Relaxed structures: In5Sb4Bi

Biaxial strain was applied to In5Sb4Bi in the (0001) plane. Positive strain is tensile. Indices refer to the conventional cell of the ordered crystal (R3m). On the cubic axes of the simpler crystal in which Sb and Bi aren't told apart, (0001) is of the type {111}. The atoms and the rest of the lattice relaxed, so that the only stress is the imposed one.

In5Sb4Bi (R3m), +0.8% biaxial strain in the (0001) plane, relaxed in PBEsol (VASP):
{"group": "R3m", "cell": {"a": 4.681, "c": 56.44}, "sites": [["Bi", "3a", 0, 0, 0.65], ["In", "3a", 0, 0, 0.0011], ["In", "3a", 0, 0, 0.1992], ["In", "3a", 0, 0, 0.4004], ["In", "3a", 0, 0, 0.5986], ["In", "3a", 0, 0, 0.7998], ["Sb", "3a", 0, 0, 0.0511], ["Sb", "3a", 0, 0, 0.2493], ["Sb", "3a", 0, 0, 0.4506], ["Sb", "3a", 0, 0, 0.8499]]}

In5Sb4Bi (R3m), +1.6% biaxial strain in the (0001) plane, relaxed in PBEsol (VASP):
{"group": "R3m", "cell": {"a": 4.718, "c": 56.155}, "sites": [["Bi", "3a", 0, 0, 0.3498], ["In", "3a", 0, 0, 0.2003], ["In", "3a", 0, 0, 0.4015], ["In", "3a", 0, 0, 0.5997], ["In", "3a", 0, 0, 0.801], ["In", "3a", 0, 0, 0.9991], ["Sb", "3a", 0, 0, 0.1499], ["Sb", "3a", 0, 0, 0.5493], ["Sb", "3a", 0, 0, 0.7505], ["Sb", "3a", 0, 0, 0.9487]]}

In5Sb4Bi (R3m), +2.4% biaxial strain in the (0001) plane, relaxed in PBEsol (VASP):
{"group": "R3m", "cell": {"a": 4.755, "c": 55.852}, "sites": [["Bi", "3a", 0, 0, 0.3497], ["In", "3a", 0, 0, 0.2005], ["In", "3a", 0, 0, 0.4017], ["In", "3a", 0, 0, 0.5999], ["In", "3a", 0, 0, 0.8011], ["In", "3a", 0, 0, 0.9992], ["Sb", "3a", 0, 0, 0.1498], ["Sb", "3a", 0, 0, 0.5491], ["Sb", "3a", 0, 0, 0.7504], ["Sb", "3a", 0, 0, 0.9486]]}

In5Sb4Bi (R3m), +2.4% biaxial strain in the (0001) plane, other dimensions held, relaxed in PBEsol (VASP):
{"group": "R3m", "cell": {"a": 4.755, "c": 56.727}, "sites": [["Bi", "3a", 0, 0, 0.3499], ["In", "3a", 0, 0, 0.2003], ["In", "3a", 0, 0, 0.4015], ["In", "3a", 0, 0, 0.5997], ["In", "3a", 0, 0, 0.8009], ["In", "3a", 0, 0, 0.9991], ["Sb", "3a", 0, 0, 0.15], ["Sb", "3a", 0, 0, 0.5493], ["Sb", "3a", 0, 0, 0.7506], ["Sb", "3a", 0, 0, 0.9488]]}
